Relaxed structures: HfIrSn

The outermost plane of Ir on both faces of a (110) film of HfIrSn was replaced by Co, Ru or Pt. The film has 12 atoms in its cell. They relaxed, at the in-plane lattice that an earlier step gave it.

A (110) film of HfIrSn, about 9 Å thick, relaxed in PBEsol:
12
Lattice="6.2993 0 0 0 4.4542 0 0 0 19.6821" pbc="T T F"
Sn 6.298 2.227 6.409
Ir 4.748 0 6.641
Hf 3.237 2.227 6.655
Hf 6.241 0 8.733
Ir 1.566 2.227 8.664
Sn 3.108 0 8.793
Hf 3.091 2.227 10.949
Sn 6.258 2.227 10.889
Ir 4.716 0 11.018
Hf 0.087 0 13.027
Ir 1.598 2.227 13.041
Sn 3.148 0 13.273

A (110) film of HfIrSn, about 9 Å thick, relaxed in r2SCAN:
12
Lattice="6.2993 0 0 0 4.4542 0 0 0 19.6821" pbc="T T F"
Sn 0.011 2.227 6.356
Ir 4.757 0 6.607
Hf 3.229 2.227 6.63
Hf 6.23 0 8.724
Ir 1.561 2.227 8.657
Sn 3.109 0 8.779
Sn 6.259 2.227 10.903
Ir 4.711 0 11.025
Hf 3.08 2.227 10.958
Hf 0.08 0 13.052
Ir 1.607 2.227 13.075
Sn 3.161 0 13.326

A (110) film of HfIrSn, about 9 Å thick, with Co for the outermost Ir, relaxed in PBEsol:
12
Lattice="6.2993 0 0 0 4.4542 0 0 0 19.8626" pbc="T T F"
Sn 6.153 2.227 6.671
Hf 3.285 2.227 6.808
Co 4.751 0 6.868
Hf 6.254 0 8.792
Ir 1.59 2.227 8.756
Sn 3.164 0 8.862
Sn 0.014 2.227 11
Ir 4.739 0 11.106
Hf 3.105 2.227 11.071
Co 1.601 2.227 12.995
Hf 0.136 0 13.055
Sn 3.004 0 13.191

A (110) film of HfIrSn, about 9 Å thick, with Co for the outermost Ir, relaxed in r2SCAN:
12
Lattice="6.2993 0 0 0 4.4542 0 0 0 19.8626" pbc="T T F"
Sn 6.167 2.227 6.619
Co 4.764 0 6.832
Hf 3.281 2.227 6.789
Sn 3.162 0 8.847
Hf 6.239 0 8.782
Ir 1.584 2.227 8.753
Sn 0.012 2.227 11.016
Ir 4.734 0 11.11
Hf 3.09 2.227 11.081
Co 1.614 2.227 13.03
Hf 0.131 0 13.074
Sn 3.018 0 13.243

A (110) film of HfIrSn, about 9 Å thick, with Ru for the outermost Ir, relaxed in PBEsol:
12
Lattice="6.2993 0 0 0 4.4542 0 0 0 19.8626" pbc="T T F"
Sn 6.275 2.227 6.577
Ru 4.749 0 6.685
Hf 3.276 2.227 6.793
Hf 6.217 0 8.815
Ir 1.558 2.227 8.755
Sn 3.123 0 8.868
Hf 3.067 2.227 11.048
Sn 6.272 2.227 10.995
Ir 4.707 0 11.108
Hf 0.126 0 13.069
Ru 1.599 2.227 13.177
Sn 3.125 0 13.286

A (110) film of HfIrSn, about 9 Å thick, with Ru for the outermost Ir, relaxed in r2SCAN:
12
Lattice="6.2993 0 0 0 4.4542 0 0 0 19.8626" pbc="T T F"
Sn 6.293 2.227 6.534
Ru 4.756 0 6.643
Hf 3.269 2.227 6.77
Ir 1.551 2.227 8.747
Hf 6.205 0 8.807
Sn 3.123 0 8.854
Sn 6.272 2.227 11.008
Ir 4.701 0 11.115
Hf 3.056 2.227 11.056
Hf 0.119 0 13.093
Ru 1.606 2.227 13.219
Sn 3.143 0 13.329

A (110) film of HfIrSn, about 9 Å thick, with Pt for the outermost Ir, relaxed in PBEsol:
12
Lattice="6.2993 0 0 0 4.4542 0 0 0 19.8626" pbc="T T F"
Sn 0.078 2.227 6.429
Pt 4.695 0 6.699
Hf 3.136 2.227 6.733
Hf 6.287 0 8.792
Ir 1.596 2.227 8.794
Sn 3.107 0 8.899
Sn 6.256 2.227 10.963
Ir 4.746 0 11.069
Hf 3.137 2.227 11.071
Hf 6.286 0 13.13
Pt 1.545 2.227 13.164
Sn 3.227 0 13.433

A (110) film of HfIrSn, about 9 Å thick, with Pt for the outermost Ir, relaxed in r2SCAN:
12
Lattice="6.2993 0 0 0 4.4542 0 0 0 19.8626" pbc="T T F"
Sn 0.114 2.227 6.349
Pt 4.699 0 6.667
Hf 3.125 2.227 6.711
Hf 6.273 0 8.779
Ir 1.586 2.227 8.789
Sn 3.101 0 8.889
Sn 6.25 2.227 10.974
Ir 4.736 0 11.074
Hf 3.123 2.227 11.084
Hf 6.274 0 13.152
Pt 1.55 2.227 13.196
Sn 3.264 0 13.513
